Relaxed structures: FeCoTe2

Films of FeCoTe2 with (100) faces were cut to different thicknesses. Each has the bulk's composition, and bare surfaces. Indices refer to the conventional cell of the ordered crystal (Imm2). On the hexagonal axes of the simpler crystal in which Fe and Co aren't told apart, (100) is of the type {11-20}. The in-plane lattice was held at the bulk's, and all atoms relaxed.

The (100) surface of FeCoTe2 (Imm2), 3.9 Å film, spin-polarized, relaxed in PBEsol (doubtful):
16
Lattice="10.2026 0 0 0 6.8194 0 0 0 14.9664" pbc="T T F"
Te 5.101 1.584 5.783
Te 2.623 5.122 6.157
Te 7.58 5.122 6.157
Te 0 1.832 6.457
Co 3.804 0.194 7.344
Co 6.398 0.194 7.344
Fe 3.911 3.205 7.355
Fe 6.292 3.205 7.355
Co 1.297 3.604 7.622
Co 8.906 3.604 7.622
Fe 1.19 6.615 7.611
Fe 9.012 6.615 7.611
Te 5.101 5.242 8.509
Te 2.478 1.712 8.809
Te 7.724 1.712 8.809
Te 0 4.994 9.183

The (100) surface of FeCoTe2 (Imm2), 5.9 Å film, spin-polarized, relaxed in PBEsol:
24
Lattice="10.2026 0 0 0 6.8194 0 0 0 16.9329" pbc="T T F"
Te 0 1.321 6.387
Te 2.531 5.533 6.406
Te 7.672 5.533 6.406
Te 5.101 1.178 6.467
Co 1.296 3.395 6.804
Fe 3.917 3.426 6.811
Fe 6.285 3.426 6.811
Co 8.907 3.395 6.804
Fe 1.163 0.015 8.466
Co 3.753 0.015 8.466
Co 6.449 0.015 8.466
Fe 9.039 0.015 8.466
Te 2.532 2.156 8.466
Te 7.67 2.156 8.466
Te 0 4.58 8.466
Te 5.101 4.827 8.466
Co 1.296 3.395 10.129
Fe 3.917 3.426 10.122
Fe 6.285 3.426 10.122
Co 8.907 3.395 10.129
Te 5.101 1.178 10.466
Te 0 1.321 10.546
Te 2.531 5.533 10.526
Te 7.672 5.533 10.526

The (100) surface of FeCoTe2 (Imm2), 7.9 Å film, spin-polarized, relaxed in PBEsol:
32
Lattice="10.2026 0 0 0 6.8194 0 0 0 18.8993" pbc="T T F"
Te 0 1.388 6.29
Te 5.101 1.18 6.44
Te 2.575 5.483 6.374
Te 7.627 5.483 6.374
Fe 3.946 3.418 6.833
Fe 6.257 3.418 6.833
Co 1.301 3.404 6.897
Co 8.901 3.404 6.897
Fe 1.186 0.038 8.255
Fe 9.016 0.038 8.255
Co 3.765 6.803 8.403
Co 6.437 6.803 8.403
Te 2.593 2.231 8.566
Te 7.609 2.231 8.566
Te 0 4.552 8.573
Te 5.101 4.681 8.63
Te 5.101 1.142 10.326
Te 0 1.272 10.269
Te 2.508 5.64 10.334
Te 7.695 5.64 10.334
Co 1.336 3.393 10.496
Co 8.866 3.393 10.496
Fe 3.915 3.448 10.644
Fe 6.288 3.448 10.644
Co 3.8 6.814 12.003
Co 6.403 6.814 12.003
Fe 1.156 0.008 12.067
Fe 9.047 0.008 12.067
Te 2.526 2.073 12.525
Te 7.676 2.073 12.525
Te 0 4.59 12.459
Te 5.101 4.798 12.61

The (100) surface of FeCoTe2 (Imm2), 9.8 Å film, spin-polarized, relaxed in PBEsol:
40
Lattice="10.2026 0 0 0 6.8194 0 0 0 20.8658" pbc="T T F"
Te 0 1.358 6.369
Te 2.548 5.516 6.423
Te 7.655 5.516 6.423
Te 5.101 1.164 6.469
Fe 3.932 3.411 6.768
Fe 6.27 3.411 6.768
Co 1.304 3.405 6.882
Co 8.898 3.405 6.882
Fe 1.184 0.037 8.387
Fe 9.019 0.037 8.387
Te 2.601 2.215 8.53
Te 7.602 2.215 8.53
Te 0 4.562 8.548
Te 5.101 4.684 8.544
Co 3.77 6.799 8.488
Co 6.432 6.799 8.488
Te 5.101 1.078 10.433
Te 0 1.214 10.433
Co 1.323 3.408 10.433
Fe 3.897 3.427 10.433
Fe 6.306 3.427 10.433
Co 8.879 3.408 10.433
Te 2.522 5.682 10.433
Te 7.681 5.682 10.433
Te 2.601 2.215 12.336
Te 7.602 2.215 12.336
Te 0 4.562 12.317
Te 5.101 4.684 12.322
Co 3.77 6.799 12.378
Co 6.432 6.799 12.378
Fe 1.184 0.037 12.479
Fe 9.019 0.037 12.479
Co 1.304 3.405 13.984
Co 8.898 3.405 13.984
Fe 3.932 3.411 14.097
Fe 6.27 3.411 14.097
Te 5.101 1.164 14.397
Te 2.548 5.516 14.443
Te 7.655 5.516 14.443
Te 0 1.358 14.497
